Relaxed structures: K5Ag3

In K5Ag3, every K atom was replaced by Rb or Cs. Each began in the structure of K5Ag3, and the atoms and the lattice relaxed within its symmetry.

K5Ag3 (P3m1), unstable to distortion according to a learned potential, relaxed in PBE (VASP) (doubtful):
{"group": "P3m1", "cell": {"a": 4.728, "c": 21.621}, "sites": [["Ag", "1a", 0, 0, 0.104], ["Ag", "1a", 0, 0, 0.6985], ["Ag", "1b", "1/3", "2/3", 0.7182], ["K", "1b", "1/3", "2/3", 0.0036], ["K", "1b", "1/3", "2/3", 0.2046], ["K", "1b", "1/3", "2/3", 0.5718], ["K", "1c", "2/3", "1/3", 0.3888], ["K", "1c", "2/3", "1/3", 0.8104]]}

Rb5Ag3 (P3m1), held on the lattice of K5Ag3, relaxed in PBE (VASP):
{"group": "P3m1", "cell": {"a": 4.729, "c": 21.618}, "sites": [["Ag", "1a", 0, 0, 0.1037], ["Ag", "1a", 0, 0, 0.6989], ["Ag", "1b", "1/3", "2/3", 0.7178], ["Rb", "1b", "1/3", "2/3", 0.2068], ["Rb", "1b", "1/3", "2/3", 0.569], ["Rb", "1b", "1/3", "2/3", 0.9999], ["Rb", "1c", "2/3", "1/3", 0.3878], ["Rb", "1c", "2/3", "1/3", 0.8161]]}
